Relaxed structures: FeCo6Al5

In FeCo6Al5, one Al atom in 15 (site 3 of 3) was replaced by Ga, Cd or Hg. All runs used one cell of 36 atoms, in which the atoms and the lattice relaxed.

FeCo6Al5 (C2/m), spin-polarized, relaxed in r2SCAN:
{"group": "C2/m", "cell": {"a": 4.002, "b": 12.043, "c": 5.639, "beta": 90.01}, "sites": [["Al", "2c", 0, 0, 0.5], ["Al", "4g", 0, 0.3339, 0], ["Al", "4h", 0, 0.3328, 0.5], ["Co", "4i", 0.0001, 0.5, 0.753], ["Co", "8j", 0, 0.166, 0.7515], ["Fe", "2a", 0, 0, 0]]}

FeCo6Al5 (C2/m), spin-polarized, relaxed in PBEsol:
{"group": "C2/m", "cell": {"a": 3.987, "b": 11.985, "c": 5.628, "beta": 90.01}, "sites": [["Al", "2c", 0, 0, 0.5], ["Al", "4g", 0, 0.3343, 0], ["Al", "4h", 0, 0.3328, 0.5], ["Co", "4i", 0, 0.5, 0.7535], ["Co", "8j", 0, 0.1656, 0.752], ["Fe", "2a", 0, 0, 0]]}

Ga substituting for Al (site 3 of 3) in FeCo6Al5 (C2/m), 1 in 15, spin-polarized, relaxed in r2SCAN:
36
Lattice="4.0046 0 -5.6452 -2.0014 -6.0226 -5.6446 -2.0014 6.0226 -5.6446" pbc="T T T"
Al -0.006 0.007 -14.113
Co 0.002 -2 -12.694
Co -2.001 0 -12.684
Co 0.002 1.998 -12.691
Al 2.002 -2 -11.278
Fe 0.001 0 -11.29
Al -2 2 -11.287
Co 2.003 -4.024 -9.887
Co 0 -2 -9.885
Co -2.001 -0.001 -9.893
Co 2.003 0 -9.895
Co 0.001 1.998 -9.888
Co 2.004 4.024 -9.888
Al 0.009 -4.017 -8.467
Ga -2.001 -2.015 -8.467
Al 2.004 -2.014 -8.465
Al 0.009 0.007 -8.466
Al -2.001 2.016 -8.467
Al 1.995 2.006 -8.468
Al 0 4.009 -8.469
Co -2.001 -4.023 -7.048
Co 0 -1.999 -7.047
Co -2.001 -0.001 -7.041
Co 2.004 0 -7.038
Co 0 1.999 -7.048
Co -2.001 4.025 -7.047
Al 0.002 4.022 -5.656
Fe -2.001 -6.02 -5.646
Al 2.003 -2.002 -5.645
Fe 0 0.003 -5.643
Al -2.002 2 -5.646
Al 2.003 2.001 -5.645
Co 2.002 0 -4.252
Co 0 -1.998 -4.243
Co 0 2 -4.242
Al 0 -0.001 -2.822

Ga substituting for Al (site 3 of 3) in FeCo6Al5 (C2/m), 1 in 15, spin-polarized, relaxed in PBEsol:
36
Lattice="3.9895 0 -5.6293 -1.9941 -5.9947 -5.6289 -1.9941 5.9947 -5.6289" pbc="T T T"
Al -0.005 0.005 -14.073
Co 0.002 -1.987 -12.656
Co 0.001 1.986 -12.653
Co -1.994 0 -12.646
Al -1.992 -1.986 -11.268
Fe 0.001 -0.001 -11.258
Al -1.994 1.986 -11.257
Al 1.994 -1.986 -11.248
Co 1.996 -4.009 -9.862
Co 0 -1.987 -9.86
Co -1.994 -0.001 -9.869
Co 1.995 0 -9.87
Co 0.001 1.986 -9.863
Co 1.996 4.008 -9.864
Al 0.007 -3.997 -8.443
Ga -1.994 -2.006 -8.443
Al 1.995 -2.004 -8.442
Al 0.007 0.005 -8.443
Al -1.994 2.005 -8.443
Al 1.989 1.998 -8.444
Al 0.001 3.991 -8.446
Co -1.994 -4.008 -7.025
Co 0 -1.986 -7.024
Co -1.994 -0.001 -7.017
Co 1.996 0 -7.015
Co 0 1.986 -7.025
Co -1.994 4.01 -7.025
Fe -1.993 -5.992 -5.63
Al 1.995 -1.987 -5.629
Fe 0 0.002 -5.628
Al -1.994 1.986 -5.63
Al 1.995 1.987 -5.629
Co 0 -1.985 -4.233
Co 1.994 0 -4.243
Co 0 1.987 -4.233
Al 0 0 -2.815

Cd substituting for Al (site 3 of 3) in FeCo6Al5 (C2/m), 1 in 15, spin-polarized, relaxed in r2SCAN:
36
Lattice="4.0265 0 -5.6767 -2.0126 -6.053 -5.6762 -2.0126 6.053 -5.6762" pbc="T T T"
Al -0.014 0.012 -14.189
Co -2.015 0 -12.753
Co 0.005 2.013 -12.763
Co -0.06 -2.008 -12.724
Fe 0.001 0.005 -11.353
Al -2.003 2.02 -11.356
Fe 2.011 6.05 -11.351
Al 2.005 2.02 -11.349
Co 0.062 -2.008 -9.982
Co 2.017 0 -9.952
Co -2.014 0.059 -9.985
Co 1.951 4.043 -9.979
Co 2.019 -4.043 -9.943
Co -0.003 2.013 -9.942
Al 0.018 -4.046 -8.517
Cd -2.012 -2.026 -8.514
Al 2.026 -2.023 -8.518
Al 0.015 0.012 -8.516
Al -2.012 2.036 -8.514
Al 1.997 2.007 -8.513
Al -0.011 4.03 -8.511
Co 0.064 -2.01 -7.051
Co 2.016 -0.003 -7.078
Co -0.005 2.01 -7.086
Co -2.017 4.046 -7.089
Co -2.011 -4.108 -7.048
Co -2.011 0.059 -7.044
Al -1.997 -2.009 -5.67
Al 2.014 -2.009 -5.677
Fe 0.003 -0.003 -5.678
Al 2.014 2 -5.677
Al -0.016 4.044 -5.683
Co 0.005 -2.007 -4.263
Co 2.011 -0.003 -4.275
Co -0.001 1.945 -4.304
Al 0 -0.015 -2.838

Cd substituting for Al (site 3 of 3) in FeCo6Al5 (C2/m), 1 in 15, spin-polarized, relaxed in PBEsol:
36
Lattice="4.0088 0 -5.6541 -2.0046 -6.0212 -5.6542 -2.0046 6.0212 -5.6542" pbc="T T T"
Al -0.007 0.005 -14.133
Co -0.068 -1.995 -12.666
Co -2.008 0.001 -12.701
Co 0.004 1.997 -12.714
Al -2.023 -1.992 -11.301
Fe 0 0.005 -11.308
Al -1.995 2.008 -11.316
Al 1.995 2.008 -11.3
Fe 2.001 6.015 -11.302
Co 0.068 -1.995 -9.951
Co -2.007 0.069 -9.956
Co 2.01 -4.027 -9.908
Co 2.007 0.001 -9.916
Co -0.004 1.997 -9.903
Co 1.934 4.023 -9.941
Al 0.009 -4.018 -8.485
Cd -2.005 -2.013 -8.481
Al 2.016 -2.012 -8.487
Al 0.007 0.005 -8.484
Al -2.005 2.023 -8.481
Al 1.995 2.003 -8.478
Al -0.012 4.01 -8.475
Co 2.005 -0.003 -7.05
Co -0.006 1.994 -7.054
Co -2.009 4.029 -7.058
Co -2.003 -4.096 -7.017
Co 0.07 -1.998 -7.022
Co -2.003 0.069 -7.007
Al -1.986 -1.992 -5.662
Al 2.004 -1.993 -5.654
Fe 0.003 -0.006 -5.66
Al 2.004 1.985 -5.654
Co 0.004 -1.993 -4.251
Co 2.004 -0.003 -4.258
Co -0.001 1.925 -4.291
Al 0 -0.013 -2.827

Hg substituting for Al (site 3 of 3) in FeCo6Al5 (C2/m), 1 in 15, spin-polarized, relaxed in r2SCAN:
36
Lattice="4.0307 0 -5.7084 -2.0148 -6.0545 -5.708 -2.0148 6.0545 -5.708" pbc="T T T"
Al -0.028 0.026 -14.271
Co -0.046 -2.003 -12.801
Co -2.02 0.002 -12.823
Co 0.007 2.012 -12.831
Fe 0.001 0.006 -11.416
Al -2.001 2.02 -11.414
Al 2.002 2.02 -11.419
Co 2.024 -4.046 -9.999
Co 0.047 -2.003 -10.032
Co -2.016 0.045 -10.037
Co 2.021 0.002 -10.01
Co -0.005 2.012 -10.001
Co 1.965 4.05 -10.036
Al 0.036 -4.059 -8.564
Hg -2.015 -2.031 -8.562
Al 2.031 -2.025 -8.562
Al 0.03 0.026 -8.562
Al -2.015 2.043 -8.562
Al 1.981 1.996 -8.561
Al -0.015 4.029 -8.562
Co -2.012 -4.105 -7.093
Co 0.052 -2.005 -7.089
Co -2.014 0.045 -7.087
Co 2.02 -0.005 -7.113
Co -0.008 2.009 -7.125
Co -2.021 4.05 -7.13
Al -1.998 -2.01 -5.676
Al 2.016 -2.012 -5.708
Fe 0.005 0.003 -5.706
Fe 4.026 0.003 -5.711
Al 2.016 1.998 -5.708
Al -0.017 4.044 -5.74
Co 0.007 -2.005 -4.286
Co 2.011 -0.005 -4.304
Co -0.003 1.949 -4.324
Al 0 -0.022 -2.854

Hg substituting for Al (site 3 of 3) in FeCo6Al5 (C2/m), 1 in 15, spin-polarized, relaxed in PBEsol:
36
Lattice="4.0155 0 -5.6554 -2.0084 -6.0294 -5.6559 -2.0084 6.0294 -5.6559" pbc="T T T"
Al -0.013 0.009 -14.137
Co -0.077 -1.998 -12.666
Co -2.012 0.001 -12.704
Co 0.004 2 -12.718
Fe -0.001 0.007 -11.311
Al -1.997 2.012 -11.32
Al 1.995 2.012 -11.303
Fe 2.003 6.024 -11.305
Co 0.076 -1.998 -9.956
Co -2.011 0.075 -9.96
Co 2.014 -4.032 -9.912
Co 2.011 0.001 -9.919
Co -0.006 2 -9.905
Co 1.929 4.028 -9.945
Al 0.015 -4.029 -8.488
Hg -2.009 -2.019 -8.484
Al 2.023 -2.014 -8.489
Al 0.011 0.009 -8.486
Al -2.009 2.03 -8.484
Al 1.991 2 -8.479
Al -0.016 4.016 -8.478
Co 2.008 -0.003 -7.052
Co -0.007 1.997 -7.055
Co -2.013 4.035 -7.059
Co -2.007 -4.111 -7.017
Co 0.078 -2.001 -7.022
Co -2.007 0.075 -7.008
Al -1.987 -1.994 -5.66
Al 2.008 -1.996 -5.656
Fe 0.004 -0.005 -5.662
Al 2.008 1.986 -5.656
Al -0.022 4.035 -5.651
Co 0.004 -1.994 -4.253
Co 2.007 -0.003 -4.259
Co -0.002 1.918 -4.295
Al 0 -0.018 -2.828
